Crystal record: CdZr3Se (Cmcm)

This crystal was built from MgZr3O (Cmcm) by replacing Mg by Cd, then replacing O by Se.

Method
Our DFT code relaxed the cell in r2SCAN, with our DFT code's soft PAW datasets, plane waves to 500 eV, Gaussian smearing of 0.1 eV. A copy was also relaxed with the hybrid HSE06 (our DFT code) and PBEsol (our DFT code).

Computing times, on virtual CPUs of a shared AMD EPYC server
Method | k-points | One run
r2SCAN (our DFT code) | 11×11×4 | 86 s on 2 CPUs
PBEsol (our DFT code) | 11×11×4 | 1.7 min on 1 CPU
r2SCAN+D3(BJ)-ATM (our DFT code) | 11×11×4 | 1.9 min on 4 CPUs
TM (VASP) | 11×11×4 | not given
HSE06 (our DFT code) | 10×10×4 | 62 s on 16 CPUs
One run is the wall time to compute the 10-atom cell from scratch, at fixed geometry with those k-points, plus any analysis of its bands, orbitals and charges, which differs between methods.

HSE06 tends to make a metal's bands too wide and its moments too large, so a GGA is often nearer to measurement. The density of states is a broadened average over interpolated bands, and can be 20% or more from the value at the Fermi level itself.

Structure
The crystal is orthorhombic (Cmcm). Its primitive cell in JSON:
{"lattice_angstrom": [[1.7444, -6.4612, 0.0], [1.7444, 6.4612, 0.0], [0.0, 0.0, 9.9045]], "species": ["Se", "Se", "Cd", "Cd", "Zr", "Zr", "Zr", "Zr", "Zr", "Zr"], "fractional": [[0.0, 0.0, 0.0], [0.0, 0.0, 0.5], [0.7381, 0.2619, 0.25], [0.2619, 0.7381, 0.75], [0.053, 0.947, 0.25], [0.947, 0.053, 0.75], [0.655, 0.345, 0.5471], [0.345, 0.655, 0.4529], [0.345, 0.655, 0.0471], [0.655, 0.345, 0.9529]]}

Stability
At 0 K, PBEsol finds no imaginary vibration at the zone centre.

Properties
Property | r2SCAN | HSE06 | PBEsol
Formation energy (eV/atom) | −0.566 | −0.559 | −0.526
Volume per atom (Å³) | 22.33 | 22.17 | 21.58
Bulk modulus (GPa) | 103 | n/a | 108
Density of states at E_F (states/eV per atom) | 0.78 | 0.54 | 0.82
Shear modulus (GPa) | 39 | n/a | 35
Debye temperature from elasticity (K) | 282 | n/a | 264

It has no band gap in r2SCAN, and the states at the Fermi level are mainly Zr d. It has none in HSE06 either. The machine-learned potential MACE-MPA-0 has no result, as it relaxes the crystal to another structure.